Relaxed structures: Ba3FeSn2O9

One point defect at a time was put into Ba3FeSn2O9: Ba vacancy (site 1 of 2); O interstitial. The perfect cell has 30 atoms. Its lattice was held, and the atoms relaxed.

A neutral Ba vacancy (site 1 of 2) in Ba3FeSn2O9 (P-3m1), 30-atom cell, spin-polarized, relaxed in r2SCAN:
{"group": "P-3m1", "cell": {"a": 5.755, "c": 14.122}, "sites": [["Ba", "1b", 0, 0, 0.5], ["Ba", "2d", "1/3", "2/3", 0.3317], ["Ba", "2d", "1/3", "2/3", 0.8367], ["Fe", "2c", 0, 0, 0.2433], ["O", "3e", 0, 0.5, 0], ["O", "3f", 0, 0.5, 0.5], ["O", "6i", 0.1597, 0.3194, 0.6702], ["O", "6i", 0.1619, 0.3238, 0.1762], ["Sn", "2d", "1/3", "2/3", 0.0798], ["Sn", "2d", "1/3", "2/3", 0.5871]]}

A neutral Ba vacancy (site 1 of 2) in Ba3FeSn2O9 (P-3m1), 30-atom cell, spin-polarized, relaxed in PBEsol:
{"group": "P-3m1", "cell": {"a": 5.729, "c": 14.056}, "sites": [["Ba", "1b", 0, 0, 0.5], ["Ba", "2d", "1/3", "2/3", 0.332], ["Ba", "2d", "1/3", "2/3", 0.8371], ["Fe", "2c", 0, 0, 0.244], ["O", "3e", 0, 0.5, 0], ["O", "3f", 0, 0.5, 0.5], ["O", "6i", 0.1581, 0.3162, 0.6703], ["O", "6i", 0.1613, 0.3225, 0.1774], ["Sn", "2d", "1/3", "2/3", 0.0801], ["Sn", "2d", "1/3", "2/3", 0.5879]]}

A neutral O interstitial in Ba3FeSn2O9 (P-3m1), 30-atom cell, spin-polarized, relaxed in r2SCAN:
31
Lattice="2.8775 4.984 0 -5.755 0 0 0 0 14.1219" pbc="T T T"
O 1.359 2.426 0.073
Sn -2.947 1.541 1.183
O -1.511 0.647 2.254
Ba -0.036 3.287 2.331
O -4.413 0.585 2.354
O -2.896 3.213 2.414
Fe -2.895 4.753 3.406
O -0.273 1.443 4.124
O 1.619 4.083 4.639
Ba -2.794 1.653 4.71
O -1.304 4.061 4.723
O 0.424 1.601 5.327
Sn 0.11 3.494 6.029
O -2.73 0.202 7.073
Ba -5.633 0.032 7.306
O -1.305 2.642 7.289
O 1.567 2.722 7.25
Sn -2.774 1.759 8.37
O -4.191 0.88 9.496
O -1.29 0.803 9.564
O -2.803 3.449 9.612
Ba 0.082 3.359 9.555
Fe -2.862 4.967 10.687
O -0.019 1.531 11.776
Ba -2.908 1.613 11.786
O 1.391 4.084 11.818
O -1.541 4.178 11.762
Sn -0.057 3.252 12.949
O -1.523 2.437 14.095
O -0.117 4.926 14.074
Ba 2.802 4.907 14.111

A neutral O interstitial in Ba3FeSn2O9 (P-3m1), 30-atom cell, spin-polarized, relaxed in PBEsol:
31
Lattice="2.8647 4.9619 0 -5.7295 0 0 0 0 14.0556" pbc="T T T"
O 1.355 2.424 0.075
Sn -2.931 1.533 1.184
O -4.394 0.566 2.335
O -1.491 0.631 2.251
Ba -0.036 3.274 2.319
O -2.877 3.195 2.407
Fe -2.88 4.729 3.39
O -0.267 1.432 4.104
O 1.615 4.051 4.609
Ba -2.78 1.651 4.681
O -1.309 4.041 4.675
O 0.426 1.578 5.313
Sn 0.103 3.482 5.992
O -2.721 0.225 7.013
O 1.548 2.728 7.238
Ba -5.615 0.033 7.29
O -1.303 2.653 7.267
Sn -2.767 1.751 8.338
O -1.289 0.792 9.521
O -4.189 0.859 9.464
Ba 0.078 3.342 9.514
O -2.794 3.431 9.581
Fe -2.851 4.942 10.639
O -0.015 1.521 11.713
Ba -2.894 1.604 11.732
O -1.533 4.166 11.705
O 1.403 4.076 11.752
Sn -0.053 3.238 12.881
O -1.517 2.429 14.028
O -0.113 4.912 13.995
Ba 2.795 4.886 14.045
